Hexagonal SnMgTe2 from first principles

SnMgTe2 was modelled from SnZnSe2 (P-6m2; itself made from InSe by substitution) by replacing Se by Te, then replacing Zn by Hg, then replacing Hg by Mg.

How was it computed?
VASP relaxed the cell in rev-vdW-DF2, with PBE PAW potentials (Mg, Sn_d, Te), a 450 eV cutoff, Gaussian smearing of 0.1 eV. That geometry also served for MS2 (GPAW).

Computing times, on virtual CPUs of a shared server
Method | k-points | One run
rev-vdW-DF2 (VASP) | 10×10×2 | not given
MS2 (GPAW) | 10×10×2 | 4 min on 6 CPUs
One run is the wall time to compute the 8-atom cell from scratch, at fixed geometry with those k-points, plus any analysis of its bands, orbitals and charges, which differs between methods.

A machine-learned potential finds that this structure, once disturbed, distorts and gains at least 214 meV per atom. Spin-orbit coupling is left out of the properties listed below, though the crystal holds Te.

Where are the atoms?
The crystal is hexagonal (P-6m2). Its primitive cell in fractional coordinates:
a, b, c = 4.527, 4.527, 18.573 Å; α, β, γ = 90°, 90°, 120°
Mg 0 0 0.6153
Mg 0 0 0.3847
Te 0.6667 0.3333 0.8197
Te 0.6667 0.3333 0.1803
Te 0.3333 0.6667 0.6403
Te 0.3333 0.6667 0.3597
Sn 0.3333 0.6667 0.9018
Sn 0.3333 0.6667 0.0982

Mg has 3 Te at 2.65 Å; Sn has 3 Te at 3.03 Å.

What does the calculation predict?
Property | Method and value
Band gap (eV) | rev-vdW-DF2 gives 0.00, MS2 gives 0.13
Formation energy (eV/atom) | rev-vdW-DF2 gives −0.297
Volume per atom (Å³) | rev-vdW-DF2 gives 41.20

It has no band gap in rev-vdW-DF2.